Relaxed structures from a DFT study of interstitial Pt in Ga2O3 (C2/m)

They can include metastable forms and reference structures, such as a clean host or a free molecule. Learned potentials proposed many of the starting structures, and made any amorphous part.

A periodic cell (Ga32O48Pt, charge +4), relaxed in r2SCAN:
81
Lattice="7.5168 1.5199 -5.6385 -6.1282 7.5993 -0.0024 4.7396 7.5993 5.6432" pbc="T T T"
O 3.426 6.079 -5.268
Ga 5.368 3.068 -4.649
Ga 5.31 6.06 -4.554
O 7.275 3.055 -4.35
O 1.112 7.56 -4.287
Ga 2.072 6.036 -3.987
Ga 8.159 4.615 -3.948
Ga 2.011 9.101 -3.903
O 5.097 1.512 -3.531
O 5.017 4.514 -3.401
O 4.924 7.56 -3.395
O 2.694 2.874 -2.152
O 2.613 6.004 -2.23
O 8.646 7.647 -2.216
O 2.656 9.105 -2.196
O 2.612 12.202 -2.225
Ga 4.077 1.51 -2.125
Ga 5.502 7.544 -1.668
Ga 5.527 10.658 -1.717
Ga 5.469 4.487 -1.615
Ga -0.658 6.131 -1.607
O 0.339 4.557 -1.419
O 6.447 6.025 -1.325
O 0.367 7.656 -1.324
O 6.387 9.104 -1.266
O 0.377 10.566 -1.337
O 6.419 12.201 -1.326
Ga 8.352 6.101 -1.062
Ga 2.301 7.531 -1.149
Ga 2.314 10.692 -1.138
Ga 2.231 4.567 -1.003
Ga 8.295 9.091 -0.965
Ga 1.837 1.515 -0.781
O 10.21 9.11 -0.375
O 4.153 10.639 -0.358
O 4.089 4.534 -0.333
O -2.046 6.104 -0.342
O 4.14 7.59 -0.345
O -1.955 9.121 -0.281
O 4.105 13.683 -0.348
Pt 0.014 9.122 0.01
O 1.978 9.12 0.297
O 2.004 3.05 0.367
O 2.057 6.103 0.352
O -4.136 7.604 0.376
O 8.193 7.574 0.379
O 8.188 10.65 0.405
O 2.061 12.142 0.36
Ga 4.294 9.13 0.803
Ga 3.914 6.073 1.022
Ga 3.89 12.194 1.044
Ga 3.971 15.148 1.015
Ga -2.294 7.55 1.155
Ga -2.283 10.708 1.166
O -0.302 4.616 1.347
O -0.346 10.585 1.341
O 5.801 6.083 1.441
O -0.354 7.676 1.352
O 5.963 9.091 1.498
O 5.782 12.1 1.461
Ga 0.678 6.154 1.635
Ga 0.675 12.112 1.626
Ga 6.893 7.517 1.68
Ga 6.881 10.665 1.688
Ga 2.053 9.128 2.143
O 3.532 4.635 2.249
O 3.44 7.767 2.172
O -2.635 9.135 2.214
O 3.435 10.493 2.185
O 3.577 13.684 2.257
O 1.174 12.156 3.408
O 1.311 15.346 3.478
O 1.043 9.129 3.556
Ga 3.995 7.571 3.972
Ga 3.983 10.725 3.982
Ga -2.061 12.201 4.005
O 4.91 9.148 4.166
O -1.033 13.738 4.204
Ga 0.86 13.646 4.618
Ga 0.783 10.691 4.653
O 2.687 10.668 5.289

A periodic cell (Ga32O48Pt, charge +2), relaxed in r2SCAN:
81
Lattice="7.5168 1.5199 -5.6385 -6.1282 7.5993 -0.0024 4.7396 7.5993 5.6432" pbc="T T T"
O 3.398 6.103 -5.298
Ga 5.233 3.022 -4.614
Ga 5.233 6.092 -4.617
O 7.12 3.025 -4.376
O 1.11 7.643 -4.22
Ga 2.082 9.181 -4.064
Ga 2.09 6.102 -3.964
O 4.899 1.497 -3.479
O 4.923 4.564 -3.458
O 4.883 7.619 -3.47
Pt 3.793 11.468 -2.879
O 2.848 9.689 -2.416
O 2.622 3.016 -2.26
O 8.24 4.697 -2.25
O 2.562 6.095 -2.177
O 8.726 7.578 -2.192
Ga 5.454 4.568 -1.713
Ga -0.704 6.056 -1.69
Ga 5.346 7.598 -1.709
Ga -0.732 9.081 -1.74
Ga 5.441 13.626 -1.602
O 0.333 7.597 -1.465
O 0.278 4.532 -1.404
O 0.233 10.597 -1.397
Ga 5.586 10.585 -1.423
O 6.337 6.116 -1.306
O 6.458 9.018 -1.349
O 6.49 12.154 -1.297
Ga 2.17 1.507 -1.114
Ga 2.193 4.505 -1.121
Ga 8.256 6.149 -0.984
Ga 8.358 9.095 -1.046
Ga 2.124 7.455 -0.879
Ga 2.064 10.652 -0.894
O 4.109 4.561 -0.357
O -2.048 6.085 -0.402
O 4.02 7.621 -0.391
O -2.034 9.1 -0.406
O 10.204 9.086 -0.369
O 4.068 13.654 -0.353
O 4.11 10.619 -0.237
O 1.972 3.037 0.195
O -4.076 7.631 0.313
O 1.992 9.074 0.285
O 8.136 10.619 0.323
O 2.027 12.175 0.342
O 2.052 5.977 0.397
O 8.142 7.581 0.37
Ga -2.02 10.614 0.817
Ga 3.937 6.087 0.962
Ga -2.154 7.525 0.952
Ga 3.924 15.187 1.033
Ga 3.898 9.117 1.071
Ga 3.93 12.152 1.072
O -0.228 7.543 1.248
O -0.393 4.642 1.31
O -0.195 10.669 1.298
Ga 0.482 3.081 1.366
O 5.773 6.046 1.427
O 5.804 9.119 1.362
O 5.832 12.172 1.414
Ga 6.819 10.636 1.645
Ga 0.709 6.05 1.707
Ga 6.789 7.597 1.65
Ga 0.661 9.089 1.672
Ga 0.744 12.185 1.694
O 3.52 7.543 2.161
O -2.071 9.021 2.179
O 3.46 10.627 2.206
O 3.553 13.677 2.19
O -2.71 11.774 2.288
O 1.163 9.093 3.421
O 1.2 12.165 3.446
O 1.158 15.185 3.407
Ga 3.996 7.569 3.944
Ga 3.994 10.619 3.948
O 4.998 9.094 4.193
O -1.122 13.651 4.226
Ga 0.857 10.637 4.577
Ga 0.796 13.684 4.571
O 2.688 10.639 5.282

A periodic cell (Ga32O48Pt), relaxed in r2SCAN:
81
Lattice="7.5168 1.5199 -5.6385 -6.1282 7.5993 -0.0024 4.7396 7.5993 5.6432" pbc="T T T"
O 3.428 6.098 -5.285
Ga 5.266 3.024 -4.605
Ga 5.276 6.091 -4.595
O 7.158 3.003 -4.327
O 1.102 7.641 -4.289
Ga 2.074 6.111 -4.001
Ga 2.123 9.159 -3.943
O 4.905 1.506 -3.464
O 4.967 4.563 -3.457
O 4.934 7.606 -3.442
Pt 3.889 11.373 -2.935
O 2.633 3.053 -2.249
O 8.329 4.602 -2.217
O 2.565 6.114 -2.235
O 8.716 7.579 -2.214
O 2.454 9.091 -2.138
Ga 5.464 4.566 -1.698
Ga -0.733 6.065 -1.695
Ga 5.38 7.609 -1.671
Ga -0.754 9.102 -1.699
O 0.292 4.571 -1.424
O 6.389 6.111 -1.361
O 0.247 7.588 -1.429
O 0.235 10.607 -1.371
Ga 5.587 10.604 -1.4
O 6.481 12.198 -1.294
O 6.469 9.03 -1.242
Ga 2.208 1.55 -1.065
Ga 2.217 4.59 -1.126
Ga 8.373 9.104 -1.065
Ga 8.289 6.123 -1.006
Ga 2.14 7.583 -1.01
Ga 2.104 10.587 -0.932
O 4.108 4.607 -0.415
O -2.055 6.072 -0.381
O 4.065 7.643 -0.351
O 10.217 9.119 -0.378
O 4.079 13.658 -0.387
O -2.048 9.153 -0.344
O 4.093 10.603 -0.215
O 1.961 3.119 0.179
O 2.065 6.074 0.311
O 8.157 10.646 0.342
O 2.028 12.166 0.343
O -4.064 7.625 0.372
O 8.191 7.604 0.357
O 1.978 9.118 0.401
Ga -2.147 10.764 0.93
Ga 3.98 6.167 0.987
Ga -2.129 7.531 0.975
Ga 3.946 15.198 1.023
Ga 3.878 9.14 1.109
Ga 3.911 12.155 1.062
O -0.208 7.516 1.241
O -0.333 4.612 1.317
O -0.269 10.722 1.319
O 5.881 6.149 1.358
O 5.818 9.153 1.425
O 5.822 12.178 1.39
Ga 0.559 3.048 1.455
Ga 0.78 6.049 1.648
Ga 6.865 7.662 1.669
Ga 0.567 9.121 1.672
Ga 6.835 10.666 1.66
Ga 0.717 12.219 1.678
O 3.674 4.704 2.134
O 3.549 7.62 2.213
O -1.94 8.922 2.249
O 3.5 10.664 2.25
O 3.545 13.686 2.174
O 1.113 9.117 3.424
O 1.194 12.188 3.44
O 1.19 15.218 3.449
Ga -2.112 12.125 3.924
Ga 4.055 7.584 3.975
Ga 4.046 10.638 3.982
O 5.041 9.116 4.253
O -1.1 13.658 4.265
Ga 0.856 10.66 4.581
Ga 0.791 13.695 4.6
O 2.707 10.64 5.282

A periodic cell (Ga32O48Pt, charge +1, atomic moments summing to 0.9 μB), relaxed in r2SCAN:
81
Lattice="7.5168 1.5199 -5.6385 -6.1282 7.5993 -0.0024 4.7396 7.5993 5.6432" pbc="T T T"
O 3.428 6.111 -5.288
Ga 5.255 3.029 -4.606
Ga 5.268 6.106 -4.602
O 7.147 3.005 -4.338
O 1.094 7.62 -4.279
Ga 2.085 6.099 -3.991
Ga 2.087 9.142 -3.992
O 4.908 1.505 -3.469
O 4.968 4.574 -3.457
O 4.931 7.628 -3.447
Pt 3.778 11.419 -2.84
O 2.627 3.05 -2.238
O 8.208 4.652 -2.221
O 2.585 6.116 -2.224
O 8.717 7.586 -2.211
O 2.554 9.202 -2.195
Ga 5.469 4.579 -1.701
Ga -0.694 6.071 -1.686
Ga 5.372 7.619 -1.676
Ga -0.737 9.087 -1.718
O 0.306 4.558 -1.417
O 0.307 7.6 -1.435
O 0.218 10.603 -1.357
Ga 5.614 10.626 -1.421
O 6.361 6.13 -1.312
O 6.473 9.05 -1.308
O 6.498 12.207 -1.309
Ga 2.198 1.54 -1.077
Ga 2.223 4.58 -1.11
Ga 8.376 9.108 -1.057
Ga 8.269 6.146 -0.998
Ga 2.193 7.602 -1.03
Ga 2.063 10.617 -0.894
O 4.119 4.587 -0.387
O -2.037 6.096 -0.387
O -2.035 9.126 -0.374
O 10.215 9.108 -0.369
O 4.071 13.659 -0.384
O 4.065 7.63 -0.349
O 4.115 10.612 -0.248
O 2.004 3.085 0.226
O 2.066 6.061 0.332
O 8.152 10.645 0.339
O -4.066 7.639 0.368
O 8.166 7.598 0.366
O 2.007 9.108 0.369
O 2.036 12.173 0.35
Ga -2.058 10.679 0.867
Ga 3.937 6.096 1.016
Ga -2.134 7.545 0.976
Ga 3.929 15.192 1.03
Ga 3.903 9.119 1.088
Ga 3.927 12.157 1.062
O -0.347 4.639 1.296
O -0.224 7.557 1.28
O -0.214 10.695 1.325
Ga 0.515 3.065 1.407
O 5.824 6.098 1.411
O 5.822 9.14 1.4
O 5.833 12.17 1.387
Ga 0.758 6.069 1.657
Ga 6.826 7.627 1.668
Ga 0.651 9.114 1.683
Ga 6.837 10.653 1.666
Ga 0.739 12.21 1.694
O 3.584 4.494 2.181
O 3.544 7.583 2.206
O -2.046 9.035 2.201
O 3.501 10.646 2.22
O 3.559 13.681 2.187
O 1.153 9.121 3.438
O 1.216 12.189 3.449
O 1.179 15.216 3.437
Ga 4.041 7.597 3.974
Ga 4.031 10.644 3.96
Ga -2.082 12.151 3.979
O 5.031 9.125 4.244
O -1.092 13.677 4.257
Ga 0.872 10.666 4.589
Ga 0.812 13.703 4.59
O 2.715 10.648 5.286

A periodic cell (Ga32O48Pt, charge +3, atomic moments summing to 1 μB), relaxed in r2SCAN:
81
Lattice="7.5168 1.5199 -5.6385 -6.1282 7.5993 -0.0024 4.7396 7.5993 5.6432" pbc="T T T"
O 3.45 6.099 -5.326
Ga 5.27 3.02 -4.792
Ga 5.281 6.182 -4.755
O 1.067 7.504 -4.42
O 7.203 3.021 -4.213
Ga 2.155 6.092 -3.977
Pt 3.065 10.64 -3.82
O 5.211 1.492 -3.462
O 5.178 4.55 -3.483
O 4.981 7.602 -3.481
Ga 7.152 4.733 -3.313
Ga 1.078 8.915 -3.321
O 2.524 11.98 -2.267
O 2.782 3.094 -2.237
O 2.638 6.082 -2.201
O 8.664 7.518 -2.219
O 2.473 9.118 -2.131
Ga -0.681 6.1 -1.762
Ga 5.454 7.535 -1.712
Ga 5.206 4.489 -1.616
O 6.478 5.919 -1.61
O 0.351 7.661 -1.577
Ga -0.831 9.118 -1.583
O 0.323 4.596 -1.466
O 0.25 10.638 -1.467
Ga 5.504 10.61 -1.538
O 6.449 9.056 -1.401
O 6.46 12.154 -1.383
Ga 2.24 1.586 -1.07
Ga 8.342 9.084 -1.102
Ga 2.173 4.567 -1.004
Ga 8.365 6.069 -0.992
Ga 2.29 7.551 -0.962
Ga 2.156 10.596 -0.857
O -2.018 6.132 -0.448
O 4.165 7.6 -0.358
O 10.231 9.094 -0.399
O 4.102 13.614 -0.419
O 4.07 4.644 -0.278
O -1.982 9.15 -0.257
O 4.099 10.623 -0.342
O 2.146 3.05 0.269
O 2.058 6.104 0.347
O 8.171 7.593 0.325
O 8.176 10.621 0.348
O 2.037 12.163 0.316
O -3.978 7.77 0.375
O 2.054 9.092 0.39
Ga 3.901 15.089 0.911
Ga -2.111 7.553 0.988
Ga -2.156 10.739 1.032
Ga 3.96 6.122 1.101
Ga 3.971 9.126 1.08
Ga 3.981 12.132 1.051
O -0.33 4.607 1.198
O 5.888 6.108 1.294
O -0.242 7.583 1.309
O -0.256 10.653 1.334
O 5.869 9.156 1.388
O 5.878 12.173 1.365
Ga 0.732 6.038 1.638
Ga 6.845 7.629 1.665
Ga 0.706 9.114 1.678
Ga 6.866 10.666 1.685
Ga 0.721 12.184 1.662
O 3.522 13.662 2.137
O 3.608 4.589 2.224
O 3.593 7.622 2.219
O 3.558 10.648 2.196
O -2.489 9.131 2.259
O 1.17 9.102 3.437
O 1.201 12.181 3.419
O 1.258 15.265 3.421
Ga 4.111 7.633 3.985
Ga 4.068 10.666 3.959
Ga -2.021 12.173 3.975
O -1.031 13.706 4.216
O 5.078 9.165 4.256
Ga 0.832 10.653 4.543
Ga 0.835 13.723 4.539
O 2.707 10.639 5.243

A periodic cell (Ga32O48Pt, charge +5, atomic moments summing to 0.9 μB), relaxed in r2SCAN:
81
Lattice="7.5168 1.5199 -5.6385 -6.1282 7.5993 -0.0024 4.7396 7.5993 5.6432" pbc="T T T"
O 3.429 6.084 -5.271
Ga 5.364 3.063 -4.654
Ga 5.309 6.061 -4.554
O 7.262 3.063 -4.323
O 1.104 7.564 -4.262
Ga 2.081 6.046 -3.985
Ga 8.138 4.629 -3.938
Ga 2.001 9.107 -3.9
O 5.104 1.515 -3.514
O 5.01 4.508 -3.402
O 4.926 7.565 -3.399
O 2.663 2.887 -2.154
O 2.618 6.013 -2.225
O 8.653 7.652 -2.212
O 2.646 9.113 -2.19
O 2.61 12.2 -2.223
Ga 4.011 1.511 -2.148
Ga 5.523 7.53 -1.68
Ga 5.535 10.651 -1.722
Ga 5.443 4.478 -1.624
Ga -0.68 6.15 -1.624
O 0.331 4.593 -1.419
O 6.429 12.195 -1.356
O 6.448 5.998 -1.329
O 0.374 7.693 -1.288
O 6.4 9.095 -1.293
O 0.376 10.534 -1.291
Ga 8.353 6.099 -1.061
Ga 2.339 7.539 -1.145
Ga 2.349 10.695 -1.129
Ga 2.215 4.581 -1.004
Ga 8.299 9.094 -0.959
Ga 1.804 1.521 -0.767
O 10.213 9.107 -0.367
O 4.171 10.636 -0.358
O 4.083 4.521 -0.327
O -2.047 6.125 -0.343
O 4.162 7.584 -0.346
O -1.959 9.123 -0.299
O 4.105 13.677 -0.347
Pt -0.01 9.12 0.005
O 2.06 6.122 0.35
O 1.964 9.119 0.314
O 1.982 3.059 0.369
O -4.155 7.606 0.375
O 8.191 7.564 0.37
O 8.187 10.652 0.397
O 2.063 12.115 0.361
Ga 4.331 9.124 0.79
Ga 3.928 6.064 1.027
Ga 3.905 12.204 1.045
Ga 3.969 15.157 1.01
Ga -2.332 7.551 1.141
Ga -2.321 10.704 1.163
O -0.356 7.706 1.309
O -0.353 10.55 1.306
O -0.304 4.643 1.351
O 5.812 6.046 1.44
O 5.988 9.083 1.491
O 5.789 12.115 1.455
Ga 0.7 6.161 1.648
Ga 0.699 12.09 1.644
Ga 6.89 7.493 1.67
Ga 6.876 10.674 1.678
O 3.528 4.629 2.247
O 3.477 7.754 2.176
O -2.629 9.129 2.208
Ga 2.126 9.126 2.167
O 3.47 10.502 2.185
O 3.564 13.696 2.249
O 1.192 12.141 3.415
O 1.04 9.124 3.539
O 1.278 15.337 3.474
Ga 4.004 7.564 3.987
Ga 3.985 10.748 3.992
Ga -2.064 12.193 4.006
O 4.888 9.158 4.173
O -1.035 13.724 4.209
Ga 0.85 13.636 4.615
Ga 0.786 10.679 4.658
O 2.69 10.676 5.297

A periodic cell (Ga32O48Pt, charge +6), relaxed in r2SCAN:
81
Lattice="7.5168 1.5199 -5.6385 -6.1282 7.5993 -0.0024 4.7396 7.5993 5.6432" pbc="T T T"
O 3.437 6.094 -5.272
Ga 5.365 3.065 -4.656
Ga 5.309 6.067 -4.557
O 7.258 3.064 -4.327
O 1.098 7.555 -4.259
Ga 2.088 6.044 -3.988
Ga 8.135 4.627 -3.942
Ga 1.99 9.105 -3.907
O 5.126 1.512 -3.492
O 5.012 4.511 -3.406
O 4.933 7.568 -3.396
Ga 4.005 1.509 -2.155
O 2.665 2.887 -2.152
O 2.62 6.011 -2.225
O 8.651 7.65 -2.209
O 2.627 9.111 -2.192
O 2.602 12.195 -2.224
Ga 5.526 7.533 -1.674
Ga 5.545 10.653 -1.714
Ga 5.436 4.489 -1.632
Ga -0.691 6.14 -1.636
O 0.33 4.595 -1.422
O 6.434 12.204 -1.357
O 6.449 5.997 -1.323
O 0.366 7.706 -1.285
O 6.404 9.095 -1.289
O 0.363 10.517 -1.294
Ga 8.353 6.095 -1.06
Ga 2.361 7.536 -1.145
Ga 2.365 10.692 -1.129
Ga 2.215 4.572 -1.012
Ga 8.296 9.094 -0.958
Ga 1.799 1.522 -0.783
O 10.206 9.109 -0.367
O 4.175 10.63 -0.36
O 4.091 4.518 -0.321
O -2.036 6.141 -0.335
O 4.165 7.584 -0.343
O -1.951 9.124 -0.301
O 4.096 13.667 -0.347
Pt 0.004 9.121 0.011
O 2.052 6.125 0.342
O 1.964 9.117 0.318
O 1.978 3.058 0.364
O -4.161 7.612 0.375
O 8.195 7.565 0.374
O 8.194 10.649 0.396
O 2.051 12.101 0.354
Ga 4.338 9.123 0.801
Ga 3.929 6.074 1.034
Ga 3.909 12.189 1.039
Ga 3.964 15.151 1.004
Ga -2.352 7.553 1.145
Ga -2.344 10.707 1.162
O -0.304 4.644 1.347
O -0.347 7.722 1.311
O -0.35 10.536 1.305
O 5.812 6.044 1.445
O 5.794 12.114 1.449
O 5.996 9.083 1.489
Ga 0.709 6.151 1.656
Ga 6.892 7.493 1.672
Ga 6.879 10.673 1.678
Ga 0.708 12.099 1.655
O 3.525 4.632 2.246
O 3.476 7.755 2.173
O -2.61 9.132 2.21
Ga 2.134 9.129 2.174
O 3.473 10.502 2.179
O 3.555 13.688 2.243
O 1.198 12.147 3.42
O 1.017 9.127 3.515
O 1.277 15.338 3.481
Ga 4.001 7.564 3.986
Ga 3.985 10.749 3.99
Ga -2.071 12.196 4.008
O 4.88 9.158 4.173
O -1.04 13.725 4.215
Ga 0.846 13.648 4.619
Ga 0.789 10.685 4.663
O 2.687 10.674 5.292

A periodic cell (Ga32O48Pt, charge +5, atomic moments summing to 0.9 μB), relaxed in r2SCAN:
81
Lattice="7.5168 1.5199 -5.6385 -6.1282 7.5993 -0.0024 4.7396 7.5993 5.6432" pbc="T T T"
Ga 5.252 6.103 -4.561
Ga 5.202 2.966 -4.485
O 7.245 3.249 -4.444
O 1.063 7.646 -4.324
Ga 2.029 9.201 -4.075
Ga 2.047 6.114 -4.05
Ga 8.41 4.687 -3.799
O 4.964 4.567 -3.499
O 4.934 7.626 -3.482
O 4.933 1.466 -3.406
O 2.624 2.985 -2.276
O 2.623 6.079 -2.301
O 2.57 9.219 -2.324
O 2.644 12.207 -2.079
O 8.808 7.625 -2.02
Ga 5.445 4.559 -1.704
Ga 5.424 7.613 -1.685
Ga -0.678 9.052 -1.652
Ga 5.384 10.641 -1.701
O 0.398 7.584 -1.508
O 6.418 9.137 -1.457
O 0.277 10.623 -1.462
O 0.256 4.509 -1.364
O 6.418 6.092 -1.443
O 6.307 12.215 -1.449
Ga 2.317 1.4 -1.204
Ga 2.325 4.542 -1.228
Ga 2.291 7.679 -1.234
Ga 8.297 9.17 -0.988
Ga 2.157 10.631 -1.043
Ga 8.265 6.11 -0.918
Ga -0.088 2.771 -0.523
O -1.929 5.865 -0.497
O 4.076 4.542 -0.397
Ga -0.061 6.215 -0.41
O 4.053 7.584 -0.407
O -2.039 9.065 -0.351
O 4.075 10.59 -0.375
O 10.204 9.234 -0.312
O 4.074 13.715 -0.312
O 1.862 3.025 0.215
O 1.874 6.064 0.232
O -4.092 7.551 0.302
O 2.014 9.148 0.31
O 1.974 12.167 0.317
O 8.13 13.686 0.252
O 8.142 7.612 0.421
O 8.129 10.689 0.357
Ga 3.999 12.125 0.813
Ga 3.889 6.097 0.958
Ga 3.854 9.115 1.045
Ga -2.226 10.648 0.97
Ga 3.91 15.207 1.042
Ga -2.308 7.678 1.133
O -0.261 7.453 1.233
O -0.188 4.646 1.339
O 5.75 6.058 1.34
O 5.75 9.092 1.341
O -0.361 10.585 1.344
O 5.831 12.172 1.349
Ga 0.588 12.124 1.515
Ga 0.687 9.082 1.621
Ga 6.729 10.612 1.643
Ga 6.749 7.573 1.663
Ga 0.954 6.081 1.896
O 3.333 4.567 2.092
O 3.376 7.578 2.132
O -2.668 9.19 2.174
O 3.469 10.83 2.152
O 3.493 13.455 2.191
O 1.138 12.138 3.343
O 1.088 9.132 3.415
O 1.223 15.053 3.387
Pt 3.111 12.155 3.578
Ga 3.908 7.63 3.899
Ga -2.259 12.185 3.869
O 5.141 8.99 4.091
O -1.221 13.677 4.133
Ga 0.634 10.585 4.597
Ga 0.606 13.703 4.6
O 2.798 10.843 5.107

A periodic cell (Ga32O48Pt, charge +4), relaxed in r2SCAN:
81
Lattice="7.5168 1.5199 -5.6385 -6.1282 7.5993 -0.0024 4.7396 7.5993 5.6432" pbc="T T T"
Ga 5.243 3.017 -4.618
Ga 5.2 6.036 -4.563
O 7.142 3.065 -4.289
Ga 2.327 6.122 -4.107
O 1.039 7.495 -4.122
Ga 1.97 9.133 -3.983
O 4.929 1.455 -3.494
O 4.805 4.536 -3.442
O 4.652 7.529 -3.373
Ga 0.276 6.087 -2.63
O 2.45 12.177 -2.274
O 2.548 3.034 -2.233
O 2.301 6.089 -2.223
O 8.52 7.598 -2.185
O 2.526 9.134 -2.228
Ga 5.468 7.593 -1.753
Ga 5.458 4.474 -1.737
Ga -0.875 9.035 -1.696
Ga 5.382 10.653 -1.674
O 6.364 9.133 -1.412
O 0.219 10.519 -1.397
O 6.416 12.151 -1.382
O 0.26 4.66 -1.326
O 6.335 6.037 -1.325
O 0.246 7.518 -1.327
Ga 2.284 4.477 -1.061
Ga 8.246 6.051 -1.074
Ga 8.249 9.144 -1.051
Ga 2.13 10.648 -1.116
Ga 2.143 1.526 -1.039
Ga 2.292 7.697 -1.04
O 4.07 13.677 -0.482
O 4.114 4.594 -0.382
O 4.121 7.576 -0.364
O 10.209 9.101 -0.407
O 4.049 10.632 -0.379
O -2.128 9.143 -0.341
O -2.079 6.107 -0.166
Pt -0.131 6.101 0.075
O 8.198 13.667 0.191
O 1.881 6.098 0.298
O -4.22 7.615 0.341
O 8.118 7.614 0.278
O 8.095 10.631 0.329
O 2 12.112 0.253
O 2.004 3.121 0.351
O 2.011 9.061 0.375
Ga 4.396 6.087 0.794
Ga 3.868 12.153 0.889
Ga 3.855 15.2 0.877
Ga 3.897 9.163 1.043
Ga -2.229 10.608 1.012
Ga -2.453 7.601 1.15
O -0.429 4.632 1.364
O -0.494 7.547 1.359
O 5.788 9.106 1.393
O -0.349 10.652 1.396
O 6.044 6.078 1.492
O 5.806 12.292 1.508
Ga 0.608 3.088 1.596
Ga 0.578 9.052 1.608
Ga 6.759 10.667 1.646
Ga 6.944 7.679 1.692
Ga 0.813 12.074 1.662
O 3.497 13.67 2.045
Ga 2.163 6.104 2.144
O 3.524 4.741 2.162
O 3.528 7.449 2.197
O -2.671 9.179 2.216
O 3.569 10.687 2.165
O 1.15 9.062 3.359
O 1.269 12.11 3.412
O 1.237 15.249 3.459
Ga 4.109 7.634 4.022
Ga 3.926 10.706 3.956
Ga -2.01 12.177 3.977
O 5.001 9.205 4.205
O -1.039 13.699 4.277
Ga 0.823 10.583 4.507
Ga 0.908 13.674 4.465
O 2.661 10.598 5.285

A periodic cell (Ga64O96Pt, charge +4), relaxed in r2SCAN:
161
Lattice="0 -12.1589 0 10.8679 0 5.6456 -2.7772 -6.0795 11.2817" pbc="T T T"
O -0.289 -10.638 1.294
O -0.301 -7.578 1.345
O -0.3 -1.538 1.343
O -0.301 -4.557 1.378
Ga 0.618 -12.173 1.741
Ga 0.617 -9.103 1.74
Ga 0.705 -6.068 1.666
Ga 0.708 -3.047 1.666
O 3.471 -10.636 2.226
O 3.516 -7.549 2.242
O 3.558 -4.557 2.201
O 3.515 -1.567 2.242
O 1.148 -6.088 3.444
O 1.147 -3.034 3.445
O 1.18 -12.154 3.467
O 1.179 -9.128 3.465
Ga 3.998 -10.637 4.001
Ga 4.035 -7.577 4.008
Ga 4.072 -4.557 3.961
Ga 4.036 -1.537 4.008
O 4.996 -12.158 4.253
O 4.996 -9.115 4.253
O 5.058 -6.078 4.26
O 5.058 -3.036 4.259
Ga 6.966 -6.076 4.55
Ga 6.966 -3.035 4.548
Ga 0.826 -13.674 4.611
Ga 0.813 -10.641 4.645
Ga 0.826 -7.609 4.609
Ga 0.849 -4.561 4.591
Ga 6.868 -12.187 4.655
Ga 6.868 -9.088 4.656
O 2.707 -13.675 5.31
O 8.797 -12.165 5.288
O 2.679 -10.642 5.325
O 8.796 -9.11 5.289
O 2.706 -7.607 5.31
O 8.846 -6.097 5.258
O 2.733 -4.56 5.258
O 8.847 -3.017 5.256
O 0.633 -12.183 6.03
O 6.747 -10.639 6.03
O 0.634 -9.102 6.029
O 6.774 -7.592 5.977
O 0.683 -6.089 5.997
O 6.801 -4.558 5.96
O 0.682 -3.035 5.999
O 6.774 -1.525 5.976
Ga 2.612 -6.111 6.631
Ga 8.668 -4.559 6.641
Ga 2.612 -3.014 6.632
Ga 2.514 -12.164 6.738
Ga 8.631 -10.639 6.696
Ga 2.514 -9.123 6.737
Ga 8.654 -7.591 6.678
Ga 8.655 -1.526 6.676
O 4.421 -12.163 7.027
O -1.71 -10.642 7.025
O 4.422 -9.121 7.027
O 4.484 -6.084 7.034
O 4.484 -3.041 7.034
O -1.725 -13.722 7.086
O -1.722 -7.565 7.084
O -1.539 -4.564 7.123
Ga -0.611 -15.145 7.296
Ga 5.444 -13.662 7.278
Ga -0.718 -12.162 7.309
Ga 5.408 -10.642 7.326
Ga -0.716 -9.124 7.309
Ga 5.444 -7.622 7.278
Ga -0.609 -6.141 7.295
Ga 5.483 -4.563 7.285
O 2.275 -4.563 7.737
O 8.335 -12.166 7.842
O 8.333 -9.112 7.843
O 8.302 -6.072 7.821
O 8.301 -3.046 7.819
O 2.182 -13.734 7.888
O 2.154 -10.643 7.881
O 2.181 -7.551 7.885
O 5.966 -13.632 9.044
O 5.966 -7.651 9.044
O -0.106 -15.357 9.119
O -0.215 -12.186 9.075
O 5.922 -10.642 9.085
O -0.213 -9.094 9.074
O -0.106 -5.926 9.117
O 6.012 -4.564 9.06
Ga 1.27 -4.563 9.155
Ga 8.864 -6.097 9.547
Ga 8.863 -3.027 9.545
Ga 8.773 -12.153 9.621
Ga 2.669 -10.642 9.636
Ga 8.776 -9.132 9.621
Ga 2.67 -13.729 9.663
Ga 2.672 -7.554 9.659
O 9.781 -13.662 9.944
O 3.647 -12.185 9.922
O 9.782 -10.643 9.909
O 3.649 -9.099 9.92
O 9.782 -7.621 9.942
O 3.711 -15.256 9.959
O 3.71 -6.026 9.959
O 9.77 -4.561 9.991
Ga 5.649 -15.147 10.103
Ga 5.648 -6.137 10.105
Ga 5.547 -12.143 10.236
Ga -0.55 -10.639 10.225
Ga 5.55 -9.141 10.236
Ga -0.558 -13.636 10.286
Ga -0.554 -7.639 10.282
Ga -0.97 -16.717 10.508
O 7.505 -15.209 10.905
O 1.291 -13.725 10.944
O 7.442 -12.166 10.935
O 1.317 -10.64 10.927
O 7.445 -9.118 10.935
O 1.293 -7.554 10.942
O 7.506 -6.076 10.908
O 1.388 -16.719 11.003
Pt 3.358 -4.56 11.283
O 5.41 -13.724 11.625
O -0.741 -12.162 11.634
O 5.386 -10.639 11.641
O -0.739 -9.112 11.633
O 5.412 -7.556 11.623
O 5.321 -4.56 11.565
O -0.803 -15.203 11.66
O -0.801 -6.069 11.662
Ga 7.667 -4.561 12.059
Ga 7.256 -13.639 12.285
Ga 1.153 -12.138 12.333
Ga 7.253 -10.64 12.343
Ga 1.155 -9.136 12.332
Ga 7.26 -7.643 12.282
Ga 1.057 -15.141 12.462
Ga 1.056 -6.132 12.463
O 2.995 -15.254 12.607
O 3.054 -12.181 12.648
O 3.056 -9.094 12.646
O 2.994 -6.022 12.608
Ga 4.032 -13.725 12.909
Ga 4.034 -10.637 12.932
Ga 4.034 -7.55 12.905
Ga 5.429 -16.717 13.413
O 6.805 -15.353 13.449
O 6.806 -5.923 13.448
O 6.915 -12.184 13.494
O 6.917 -9.094 13.493
O 4.522 -13.728 14.683
O 4.548 -10.636 14.687
O 4.521 -7.545 14.68
O 4.428 -16.716 14.833
Ga 7.308 -15.137 15.27
Ga 7.419 -12.155 15.259
Ga 7.421 -9.118 15.259
Ga 7.31 -6.134 15.27
O 8.238 -16.715 15.443
O 8.423 -13.715 15.484
O 8.413 -10.637 15.544
O 8.426 -7.557 15.482
